Relaxed structures: Zr2RuGe2

One point defect at a time was put into Zr2RuGe2: Zr vacancy; Zr-on-Ru antisite; Ru interstitial. The perfect cell has 30 atoms. Its lattice was held, and the atoms relaxed.

Zr2RuGe2 (P4/mbm), relaxed in r2SCAN+rVV10:
{"group": "P4/mbm", "cell": {"a": 6.459, "c": 4.154}, "sites": [["Ge", "4h", 0.1378, 0.3622, 0.5], ["Ru", "2b", 0, 0, 0.5], ["Zr", "4g", 0.1727, 0.6727, 0]]}

A neutral Zr vacancy in Zr2RuGe2 (P4/mbm), 30-atom cell, relaxed in r2SCAN:
{"group": "Amm2", "cell": {"a": 12.506, "b": 9.155, "c": 9.155}, "sites": [["Ge", "2b", 0.5, 0, 0.1452], ["Ge", "2b", 0.5, 0, 0.8707], ["Ge", "4c", 0.1555, 0, 0.8427], ["Ge", "4c", 0.1635, 0, 0.129], ["Ge", "4e", 0.5, 0.1384, 0.4967], ["Ge", "8f", 0.1615, 0.1342, 0.513], ["Ru", "4e", 0.5, 0.2466, 0.7499], ["Ru", "8f", 0.177, 0.2424, 0.2553], ["Zr", "2a", 0, 0, 0.3297], ["Zr", "4c", 0.3234, 0, 0.3292], ["Zr", "4c", 0.3384, 0, 0.6748], ["Zr", "4d", 0, 0.171, 0.9886], ["Zr", "8f", 0.329, 0.1729, 0.9969]]}

A neutral Zr vacancy in Zr2RuGe2 (P4/mbm), 30-atom cell, relaxed in PBEsol:
{"group": "Amm2", "cell": {"a": 12.357, "b": 9.111, "c": 9.111}, "sites": [["Ge", "2b", 0.5, 0, 0.1458], ["Ge", "2b", 0.5, 0, 0.8708], ["Ge", "4c", 0.1539, 0, 0.8407], ["Ge", "4c", 0.1637, 0, 0.1282], ["Ge", "4e", 0.5, 0.1385, 0.4966], ["Ge", "8f", 0.1612, 0.1344, 0.513], ["Ru", "4e", 0.5, 0.2466, 0.7497], ["Ru", "8f", 0.177, 0.2422, 0.2554], ["Zr", "2a", 0, 0, 0.3296], ["Zr", "4c", 0.3231, 0, 0.3297], ["Zr", "4c", 0.3382, 0, 0.6745], ["Zr", "4d", 0, 0.1708, 0.9906], ["Zr", "8f", 0.3289, 0.1725, 0.997]]}

A neutral Zr vacancy in Zr2RuGe2 (P4/mbm), 30-atom cell, relaxed in r2SCAN+rVV10:
{"group": "Amm2", "cell": {"a": 12.462, "b": 9.134, "c": 9.134}, "sites": [["Ge", "2b", 0.5, 0, 0.1451], ["Ge", "2b", 0.5, 0, 0.8708], ["Ge", "4c", 0.1551, 0, 0.8423], ["Ge", "4c", 0.1635, 0, 0.1286], ["Ge", "4e", 0.5, 0.1383, 0.4966], ["Ge", "8f", 0.1613, 0.134, 0.5132], ["Ru", "4e", 0.5, 0.2466, 0.7498], ["Ru", "8f", 0.1765, 0.2423, 0.2554], ["Zr", "2a", 0, 0, 0.3297], ["Zr", "4c", 0.3234, 0, 0.3291], ["Zr", "4c", 0.3384, 0, 0.6748], ["Zr", "4d", 0, 0.1712, 0.9889], ["Zr", "8f", 0.3289, 0.1729, 0.9969]]}

A neutral Zr-on-Ru antisite in Zr2RuGe2 (P4/mbm), 30-atom cell, relaxed in r2SCAN:
{"group": "P4/m", "cell": {"a": 6.474, "c": 12.506}, "sites": [["Ge", "4j", 0.1439, 0.3748, 0], ["Ge", "8l", 0.1367, 0.3629, 0.3337], ["Ru", "1c", 0.5, 0.5, 0], ["Ru", "2g", 0, 0, 0.3151], ["Ru", "2h", 0.5, 0.5, 0.3377], ["Zr", "1a", 0, 0, 0], ["Zr", "4k", 0.1722, 0.672, 0.5], ["Zr", "8l", 0.1791, 0.6685, 0.1679]]}

A neutral Zr-on-Ru antisite in Zr2RuGe2 (P4/mbm), 30-atom cell, relaxed in PBEsol:
{"group": "P4/m", "cell": {"a": 6.442, "c": 12.357}, "sites": [["Ge", "4j", 0.1435, 0.3745, 0], ["Ge", "8l", 0.137, 0.3625, 0.3334], ["Ru", "1c", 0.5, 0.5, 0], ["Ru", "2g", 0, 0, 0.3146], ["Ru", "2h", 0.5, 0.5, 0.3375], ["Zr", "1a", 0, 0, 0], ["Zr", "4k", 0.1713, 0.6719, 0.5], ["Zr", "8l", 0.1781, 0.6681, 0.1673]]}

A neutral Zr-on-Ru antisite in Zr2RuGe2 (P4/mbm), 30-atom cell, relaxed in r2SCAN+rVV10:
{"group": "P4/m", "cell": {"a": 6.459, "c": 12.462}, "sites": [["Ge", "4j", 0.1436, 0.3749, 0], ["Ge", "8l", 0.1366, 0.363, 0.3336], ["Ru", "1c", 0.5, 0.5, 0], ["Ru", "2g", 0, 0, 0.3153], ["Ru", "2h", 0.5, 0.5, 0.3377], ["Zr", "1a", 0, 0, 0], ["Zr", "4k", 0.1721, 0.6722, 0.5], ["Zr", "8l", 0.1791, 0.6684, 0.1678]]}

A neutral Ru interstitial in Zr2RuGe2 (P4/mbm), 30-atom cell, relaxed in r2SCAN:
{"group": "P4/m", "cell": {"a": 6.474, "c": 12.506}, "sites": [["Ge", "4j", 0.1378, 0.6387, 0], ["Ge", "8l", 0.1361, 0.6379, 0.3378], ["Ru", "1c", 0.5, 0.5, 0], ["Ru", "2g", 0, 0, 0.0941], ["Ru", "2g", 0, 0, 0.3285], ["Ru", "2h", 0.5, 0.5, 0.3441], ["Zr", "4k", 0.1702, 0.3267, 0.5], ["Zr", "8l", 0.1811, 0.3368, 0.1735]]}

A neutral Ru interstitial in Zr2RuGe2 (P4/mbm), 30-atom cell, relaxed in PBEsol:
{"group": "P4/m", "cell": {"a": 6.442, "c": 12.357}, "sites": [["Ge", "4j", 0.1372, 0.6409, 0], ["Ge", "8l", 0.136, 0.6384, 0.3378], ["Ru", "1c", 0.5, 0.5, 0], ["Ru", "2g", 0, 0, 0.0951], ["Ru", "2g", 0, 0, 0.3281], ["Ru", "2h", 0.5, 0.5, 0.3464], ["Zr", "4k", 0.169, 0.3265, 0.5], ["Zr", "8l", 0.1815, 0.3387, 0.1735]]}

A neutral Ru interstitial in Zr2RuGe2 (P4/mbm), 30-atom cell, relaxed in r2SCAN+rVV10:
{"group": "P4/m", "cell": {"a": 6.459, "c": 12.462}, "sites": [["Ge", "4j", 0.1374, 0.6391, 0], ["Ge", "8l", 0.1358, 0.6379, 0.3378], ["Ru", "1c", 0.5, 0.5, 0], ["Ru", "2g", 0, 0, 0.0942], ["Ru", "2g", 0, 0, 0.3287], ["Ru", "2h", 0.5, 0.5, 0.3444], ["Zr", "4k", 0.1701, 0.3265, 0.5], ["Zr", "8l", 0.1815, 0.3373, 0.1734]]}
